TaMoCS (P3m1)

This crystal was built from TaMoCN (P3m1; itself made from TaN by substitution) by replacing N by S.

Structure relaxed by PBEsol in a DFT program. Relaxed separately: r2SCAN.

Computing times, on virtual CPUs of a shared Intel Xeon (Granite Rapids) server
Method | k-points | One run
PBEsol | 14×14×6 | 42 s on 1 CPU
r2SCAN | 14×14×6 | 22 s on 1 CPU
One run is the wall time to compute the 4-atom cell from scratch, at fixed geometry with those k-points, plus any analysis of its bands, orbitals and charges, which differs between methods.

In a related crystal, the Drude plasma energy (mean over directions) still moved with a finer grid through the Fermi surface. The formation energy's elemental references include diamond-cubic C and the S8 molecule. The plasma energy is the unscreened one, from the bands' slopes on the Fermi surface, which was sampled on a fine grid of its own, and not on the k-mesh. It is not the plasmon's energy, which is shifted by transitions between bands. Among metals that have been measured, Drude fits to optical data mostly come within 10% of such values for simple and noble metals. They are up to about 40% lower for transition metals and their compounds, and lower still for strongly correlated ones. The mean over directions is a root mean square. Spin-orbit coupling can matter with Ta: in tests on metals with 5d elements, it lowered the plasma energy by 5% typically and 17% at most. The resistivity is only the part that phonons cause in a perfect, ordered crystal, by the Boltzmann equation with harmonic phonons and no thermal expansion. In tests, half of 39 compounds measured 1.2 to 2 times PBEsol's, in part from their defects. A third measured more, carbides often several times as much, and a few somewhat less. Spin-orbit coupling is left out, and can matter with Ta: in tests with Ta, W, Re, Ir and Pt, leaving it out put the resistivity 4 to 36% low. The mean over directions is the inverse of the mean conductivity, and is near a polycrystal's value.

Property | PBEsol | r2SCAN
Formation energy (eV/atom) | −0.477 | −0.440
Volume per atom (Å³) | 12.58 | 12.89
Resistivity from phonons at 300 K (mean over directions), in μΩ cm | 31.3 | n/a
Drude plasma energy (mean over directions), in eV | 5.30 | n/a

It has no band gap in PBEsol, and the states at the Fermi level are mainly Mo d and Ta d.

At 0 K, PBEsol finds no imaginary vibration in a supercell of 128 atoms.

data_TaMoCS
_symmetry_space_group_name_H-M 'P3m1'
_symmetry_Int_Tables_number 156
_cell_length_a 3.047
_cell_length_b 3.047
_cell_length_c 6.255
_cell_angle_alpha 90
_cell_angle_beta 90
_cell_angle_gamma 120
loop_
_atom_site_label
_atom_site_fract_x
_atom_site_fract_y
_atom_site_fract_z
C1 0 0 0.7442
S1 0.6667 0.3333 0.2524
Mo1 0.3333 0.6667 0.5322
Ta1 0.3333 0.6667 0.9711